Relaxed structures: Cd3Zn5S5Se3

In Cd3Zn5S5Se3, one Se atom in 6 (next to 3 Cd and 1 Zn) was replaced by P, I or Bi. All runs used one cell of 32 atoms, in which the atoms and the lattice relaxed.

Cd3Zn5S5Se3 (Pm), relaxed in r2SCAN+rVV10:
{"group": "Pm", "cell": {"a": 6.9, "b": 3.974, "c": 13.343, "beta": 99.86}, "sites": [["Cd", "1a", 0.7546, 0, 0.2622], ["Cd", "1b", 0.2517, 0.5, 0.2578], ["Cd", "1b", 0.4929, 0.5, 0.9797], ["S", "1a", 0.1875, 0, 0.5622], ["S", "1a", 0.4433, 0, 0.3334], ["S", "1b", 0.4292, 0.5, 0.7893], ["S", "1b", 0.6879, 0.5, 0.5628], ["S", "1b", 0.9467, 0.5, 0.3356], ["Se", "1a", 0.7005, 0, 0.0634], ["Se", "1a", 0.9357, 0, 0.8046], ["Se", "1b", 0.1736, 0.5, 0.0583], ["Zn", "1a", 0.2515, 0, 0.7386], ["Zn", "1a", 0.5033, 0, 0.51], ["Zn", "1a", 0.9962, 0, 0.9908], ["Zn", "1b", 0.004, 0.5, 0.5114], ["Zn", "1b", 0.7413, 0.5, 0.7399]]}

P substituting for Se (next to 3 Cd and 1 Zn) in Cd3Zn5S5Se3 (Pm), 1 in 6, spin-polarized, relaxed in r2SCAN:
32
Lattice="0 -7.9254 0 -6.8963 3.9627 -0.009 2.282 3.9627 -13.2412" pbc="T T T"
Se -3.55 1.988 -12.47
Se -3.55 5.938 -12.47
P 0.12 0 -12.389
Se 0.036 3.963 -12.413
Cd 0.001 0 -9.905
Cd 0.006 -3.963 -9.764
Cd -3.477 -1.968 -9.815
Cd -3.477 1.968 -9.815
S 1.133 -1.962 -8.791
S -2.285 0 -8.831
S 1.133 1.962 -8.791
S -2.316 3.963 -8.832
Zn -2.308 -3.963 -6.502
Zn -5.756 -1.982 -6.484
Zn -2.302 0 -6.506
Zn -5.756 1.982 -6.484
S -1.156 -1.982 -5.782
S -4.599 0 -5.8
S -1.156 1.982 -5.782
S -4.604 3.963 -5.795
Zn -4.561 0 -3.474
Zn -4.566 3.963 -3.473
Zn -1.198 -1.982 -3.45
Zn -1.198 1.982 -3.45
S -3.46 -1.98 -2.775
S -3.46 1.98 -2.775
Se 0.008 -3.963 -2.591
Se -0.001 0 -2.575
Cd -3.41 -5.827 -0.259
Cd -3.41 -2.098 -0.259
Zn -0.077 -3.963 -0.138
Zn -0.019 0 -0.116

P substituting for Se (next to 3 Cd and 1 Zn) in Cd3Zn5S5Se3 (Pm), 1 in 6, spin-polarized, relaxed in PBEsol (doubtful):
32
Lattice="0 -7.8324 0 -6.8759 3.9162 -0.0217 2.2508 3.9162 -13.1345" pbc="T T T"
Se -3.555 1.966 -12.375
Se -3.555 5.867 -12.375
P 0.105 0 -12.288
Se 0.002 3.916 -12.325
Cd -0.024 0 -9.827
Cd -0.018 -3.916 -9.697
Cd -3.489 -1.944 -9.747
Cd -3.489 1.944 -9.747
S -2.292 0 -8.771
S -2.324 3.916 -8.776
S 1.113 -1.939 -8.728
S 1.113 1.939 -8.728
Zn -2.313 -3.916 -6.458
Zn -2.308 0 -6.459
Zn -5.752 -1.957 -6.444
Zn -5.752 1.957 -6.444
S -4.593 0 -5.765
S -4.598 3.916 -5.765
S -1.161 -1.959 -5.743
S -1.161 1.959 -5.743
Zn -4.559 3.916 -3.454
Zn -1.202 -1.961 -3.422
Zn -4.556 0 -3.45
Zn -1.202 1.961 -3.422
S -3.451 -1.958 -2.755
S -3.451 1.958 -2.755
Se 0.008 -3.916 -2.565
Se -0.002 0 -2.554
Cd -3.409 -5.735 -0.263
Cd -3.409 -2.097 -0.263
Zn -0.075 -3.916 -0.126
Zn -0.018 0 -0.109

P substituting for Se (next to 3 Cd and 1 Zn) in Cd3Zn5S5Se3 (Pm), 1 in 6, spin-polarized, relaxed in r2SCAN+rVV10:
32
Lattice="0 -7.8832 0 -6.8622 3.9416 -0.0093 2.2702 3.9416 -13.1955" pbc="T T T"
Se -3.529 1.978 -12.427
Se 0.031 3.942 -12.37
Se -3.529 5.906 -12.427
P 0.121 0 -12.343
Cd -0.002 0 -9.87
Cd -3.46 -1.958 -9.787
Cd -3.46 1.958 -9.787
Cd 0.005 -3.942 -9.736
S 1.127 -1.951 -8.757
S -2.275 0 -8.797
S 1.127 1.951 -8.757
S -2.306 3.942 -8.798
Zn -2.298 -3.942 -6.477
Zn -5.728 -1.971 -6.459
Zn -2.291 0 -6.48
Zn -5.728 1.971 -6.459
S -1.151 -1.972 -5.762
S -4.578 0 -5.78
S -1.151 1.972 -5.762
S -4.582 3.942 -5.775
Zn -4.54 0 -3.462
Zn -4.546 3.942 -3.461
Zn -1.19 -1.971 -3.438
Zn -1.19 1.971 -3.438
S -3.443 -1.97 -2.768
S -3.443 1.97 -2.768
Se 0.008 -3.942 -2.58
Se -0.001 0 -2.563
Cd -3.392 -5.792 -0.265
Cd -3.392 -2.091 -0.265
Zn -0.073 -3.942 -0.14
Zn -0.02 0 -0.114

I substituting for Se (next to 3 Cd and 1 Zn) in Cd3Zn5S5Se3 (Pm), 1 in 6, relaxed in r2SCAN:
32
Lattice="0 -8.0274 0 -6.9883 4.0137 0.0092 2.3471 4.0137 -13.4236" pbc="T T T"
Se -3.579 1.988 -12.622
Se -3.579 6.04 -12.622
I 0.046 0 -12.515
Se 0.171 4.014 -12.543
Cd -0.013 -4.014 -9.882
Cd -3.494 -2.034 -9.938
Cd -3.494 2.034 -9.938
Cd -0.013 0 -9.487
S 1.206 -2.05 -8.871
S -2.404 0 -8.893
S 1.206 2.05 -8.871
S -2.327 4.014 -8.912
Zn -2.319 -4.014 -6.561
Zn -5.808 -1.999 -6.524
Zn -2.337 0 -6.543
Zn -5.808 1.999 -6.524
S -1.148 -2.004 -5.87
S -4.652 0 -5.855
S -1.148 2.004 -5.87
S -4.649 4.014 -5.877
Zn -1.181 -1.997 -3.531
Zn -4.593 0 -3.54
Zn -1.181 1.997 -3.531
Zn -4.61 4.014 -3.549
S -3.47 -2.017 -2.883
S -3.47 2.017 -2.883
Se 0.025 -4.014 -2.672
Se 0.028 0 -2.654
Cd -3.631 -1.735 -0.405
Cd -3.631 1.735 -0.405
Zn -6.76 0 -0.236
Zn 0.007 0 -0.198

I substituting for Se (next to 3 Cd and 1 Zn) in Cd3Zn5S5Se3 (Pm), 1 in 6, relaxed in PBEsol:
32
Lattice="0 -7.9757 0 -6.9399 3.9879 0.0068 2.3263 3.9879 -13.2948" pbc="T T T"
Se -3.561 1.97 -12.495
Se -3.561 6.006 -12.495
I 0.049 0 -12.392
Se 0.166 3.988 -12.427
Cd -0.018 -3.988 -9.79
Cd -3.468 -2.02 -9.838
Cd -3.468 2.02 -9.838
Cd -0.01 0 -9.413
S 1.195 -2.039 -8.798
S -2.385 0 -8.82
S 1.195 2.039 -8.798
S -2.313 3.988 -8.837
Zn -2.306 -3.988 -6.497
Zn -5.771 -1.986 -6.462
Zn -2.322 0 -6.48
Zn -5.771 1.986 -6.462
S -1.145 -1.992 -5.822
S -4.621 0 -5.805
S -1.145 1.992 -5.822
S -4.618 3.988 -5.83
Zn -1.179 -1.985 -3.495
Zn -4.563 0 -3.497
Zn -1.179 1.985 -3.495
Zn -4.577 3.988 -3.512
S -3.45 -2.003 -2.845
S -3.45 2.003 -2.845
Se 0.021 -3.988 -2.65
Se 0.026 0 -2.64
Cd -3.604 -1.737 -0.388
Cd -3.604 1.737 -0.388
Zn -6.718 0 -0.232
Zn 0.011 0 -0.207

I substituting for Se (next to 3 Cd and 1 Zn) in Cd3Zn5S5Se3 (Pm), 1 in 6, relaxed in r2SCAN+rVV10:
32
Lattice="0 -7.9805 0 -6.9483 3.9902 0.012 2.339 3.9902 -13.3746" pbc="T T T"
Se -3.553 1.977 -12.566
Se -3.553 6.003 -12.566
I 0.031 0 -12.484
Se 0.191 3.99 -12.475
Cd -3.472 -2.022 -9.903
Cd -3.472 2.022 -9.903
Cd -0.012 -3.99 -9.837
Cd -0.012 0 -9.486
S -2.388 0 -8.859
S -2.314 3.99 -8.869
S 1.202 -2.035 -8.835
S 1.202 2.035 -8.835
Zn -2.304 -3.99 -6.529
Zn -5.772 -1.99 -6.496
Zn -2.321 0 -6.518
Zn -5.772 1.99 -6.496
S -4.619 3.99 -5.852
S -1.138 -1.992 -5.848
S -4.623 0 -5.834
S -1.138 1.991 -5.848
Zn -1.168 -1.987 -3.517
Zn -4.562 0 -3.524
Zn -1.168 1.987 -3.517
Zn -4.581 3.99 -3.531
S -3.444 -2.007 -2.877
S -3.444 2.007 -2.877
Se 0.03 -3.99 -2.659
Se 0.032 0 -2.64
Cd -3.616 -1.693 -0.411
Cd -3.616 1.693 -0.411
Zn -6.731 0 -0.227
Zn 0.015 0 -0.196

Bi substituting for Se (next to 3 Cd and 1 Zn) in Cd3Zn5S5Se3 (Pm), 1 in 6, spin-polarized, relaxed in r2SCAN:
32
Lattice="0 -7.9619 0 -6.9504 3.981 0.003 2.3229 3.981 -13.4149" pbc="T T T"
Se -3.541 1.981 -12.632
Se 0.063 3.981 -12.601
Se -3.541 5.981 -12.632
Bi 0.159 0 -12.367
Cd -3.501 -2.004 -9.958
Cd -3.501 2.004 -9.958
Cd -0.008 -3.981 -9.942
Cd -0.041 0 -9.586
S 1.183 -2.045 -8.852
S -2.415 0 -8.866
S 1.183 2.045 -8.852
S -2.319 3.981 -8.945
Zn -2.317 -3.981 -6.594
Zn -5.784 -1.971 -6.537
Zn -2.342 0 -6.546
Zn -5.784 1.971 -6.537
S -1.153 -1.99 -5.861
S -1.153 1.99 -5.861
S -4.632 3.981 -5.878
S -4.632 0 -5.848
Zn -1.182 -1.98 -3.517
Zn -4.581 0 -3.546
Zn -1.182 1.98 -3.517
Zn -4.596 3.981 -3.547
S -3.469 -1.985 -2.883
S -3.469 1.985 -2.883
Se 0.04 -3.981 -2.682
Se 0.02 0 -2.617
Cd -3.503 -2.009 -0.38
Cd -3.503 2.009 -0.38
Zn -6.837 0 -0.244
Zn -0.023 0 -0.128

Bi substituting for Se (next to 3 Cd and 1 Zn) in Cd3Zn5S5Se3 (Pm), 1 in 6, spin-polarized, relaxed in PBEsol (doubtful):
32
Lattice="0 -7.8498 0 -6.9382 3.9249 -0.0124 2.2892 3.9249 -13.3174" pbc="T T T"
Se -3.545 1.946 -12.55
Se 0.014 3.925 -12.521
Se -3.545 5.903 -12.55
Bi 0.177 0 -12.256
Cd -0.036 -3.925 -9.88
Cd -3.526 1.982 -9.904
Cd -3.526 5.868 -9.904
Cd -0.094 0 -9.498
S -2.33 3.925 -8.894
S 1.159 -2.015 -8.797
S -2.449 0 -8.808
S 1.159 2.015 -8.797
Zn -2.329 -3.925 -6.556
Zn -5.791 -1.943 -6.507
Zn -2.356 0 -6.501
Zn -5.791 1.943 -6.507
S -4.635 3.925 -5.856
S -1.162 -1.962 -5.827
S -4.635 0 -5.817
S -1.162 1.962 -5.827
Zn -1.19 -1.952 -3.494
Zn -4.585 0 -3.525
Zn -1.19 1.952 -3.494
Zn -4.6 3.925 -3.536
S -3.465 -1.96 -2.871
S -3.465 1.96 -2.871
Se 0.038 -3.925 -2.662
Se 0.017 0 -2.595
Cd -3.498 -2.03 -0.391
Cd -3.498 2.03 -0.391
Zn -6.799 0 -0.255
Zn -0.035 0 -0.12

Bi substituting for Se (next to 3 Cd and 1 Zn) in Cd3Zn5S5Se3 (Pm), 1 in 6, spin-polarized, relaxed in r2SCAN+rVV10:
32
Lattice="0 -7.9173 0 -6.9135 3.9587 0.0027 2.31 3.9587 -13.37" pbc="T T T"
Se -3.516 1.968 -12.594
Se 0.052 3.959 -12.568
Se -3.516 5.949 -12.594
Bi 0.167 0 -12.293
Cd -0.009 -3.959 -9.928
Cd -3.482 1.996 -9.94
Cd -3.482 5.921 -9.94
Cd -0.05 0 -9.519
S -2.305 3.959 -8.915
S 1.179 -2.04 -8.821
S -2.419 0 -8.829
S 1.179 2.04 -8.821
Zn -2.305 -3.959 -6.573
Zn -5.753 -1.957 -6.513
Zn -2.334 0 -6.518
Zn -5.753 1.957 -6.513
S -4.609 3.959 -5.863
S -1.147 -1.979 -5.843
S -4.61 0 -5.82
S -1.147 1.979 -5.843
Zn -1.175 -1.969 -3.508
Zn -4.561 0 -3.525
Zn -1.175 1.969 -3.508
Zn -4.575 3.959 -3.539
S -3.451 -1.976 -2.878
S -3.451 1.976 -2.878
Se 0.036 -3.959 -2.669
Se 0.02 0 -2.607
Cd -3.474 -2.021 -0.387
Cd -3.474 2.021 -0.387
Zn -6.803 0 -0.243
Zn -0.027 0 -0.129
